Relaxed structures: Ta

Biaxial strain was applied to pure Ta in the (001) plane. Positive strain is tensile. The atoms and the rest of the lattice relaxed, so that the only stress is the imposed one.

Ta (Im-3m), -1% biaxial strain in the (001) plane, relaxed in PBEsol (our DFT code):
{"group": "I4/mmm", "cell": {"a": 3.249, "c": 3.322}, "sites": [["Ta", "2a", 0, 0, 0]]}

Ta (Im-3m), -1% biaxial strain in the (001) plane, relaxed in r2SCAN (our DFT code):
{"group": "I4/mmm", "cell": {"a": 3.272, "c": 3.349}, "sites": [["Ta", "2a", 0, 0, 0]]}

Ta (Im-3m), -0.5% biaxial strain in the (001) plane, relaxed in PBEsol (our DFT code):
{"group": "I4/mmm", "cell": {"a": 3.265, "c": 3.301}, "sites": [["Ta", "2a", 0, 0, 0]]}

Ta (Im-3m), -0.5% biaxial strain in the (001) plane, relaxed in PBE (VASP):
{"group": "I4/mmm", "cell": {"a": 3.303, "c": 3.341}, "sites": [["Ta", "2a", 0, 0, 0]]}

Ta (Im-3m), -0.5% biaxial strain in the (001) plane, relaxed in r2SCAN (our DFT code):
{"group": "I4/mmm", "cell": {"a": 3.288, "c": 3.327}, "sites": [["Ta", "2a", 0, 0, 0]]}

Ta (Im-3m), +0.5% biaxial strain in the (001) plane, relaxed in PBEsol (our DFT code):
{"group": "I4/mmm", "cell": {"a": 3.298, "c": 3.262}, "sites": [["Ta", "2a", 0, 0, 0]]}

Ta (Im-3m), +0.5% biaxial strain in the (001) plane, relaxed in PBE (VASP):
{"group": "I4/mmm", "cell": {"a": 3.336, "c": 3.298}, "sites": [["Ta", "2a", 0, 0, 0]]}

Ta (Im-3m), +0.5% biaxial strain in the (001) plane, relaxed in r2SCAN (our DFT code):
{"group": "I4/mmm", "cell": {"a": 3.321, "c": 3.283}, "sites": [["Ta", "2a", 0, 0, 0]]}

Ta (Im-3m), +1% biaxial strain in the (001) plane, relaxed in PBEsol (our DFT code):
{"group": "I4/mmm", "cell": {"a": 3.314, "c": 3.242}, "sites": [["Ta", "2a", 0, 0, 0]]}

Ta (Im-3m), +1% biaxial strain in the (001) plane, relaxed in r2SCAN (our DFT code):
{"group": "I4/mmm", "cell": {"a": 3.338, "c": 3.262}, "sites": [["Ta", "2a", 0, 0, 0]]}

Ta (Im-3m), +1% biaxial strain in the (001) plane, other dimensions held, relaxed in PBEsol (our DFT code):
{"group": "I4/mmm", "cell": {"a": 3.314, "c": 3.281}, "sites": [["Ta", "2a", 0, 0, 0]]}

Ta (Im-3m), +1% biaxial strain in the (001) plane, other dimensions held, relaxed in PBE (VASP):
{"group": "I4/mmm", "cell": {"a": 3.352, "c": 3.319}, "sites": [["Ta", "2a", 0, 0, 0]]}

Ta (Im-3m), +1% biaxial strain in the (001) plane, other dimensions held, relaxed in r2SCAN (our DFT code):
{"group": "I4/mmm", "cell": {"a": 3.338, "c": 3.305}, "sites": [["Ta", "2a", 0, 0, 0]]}
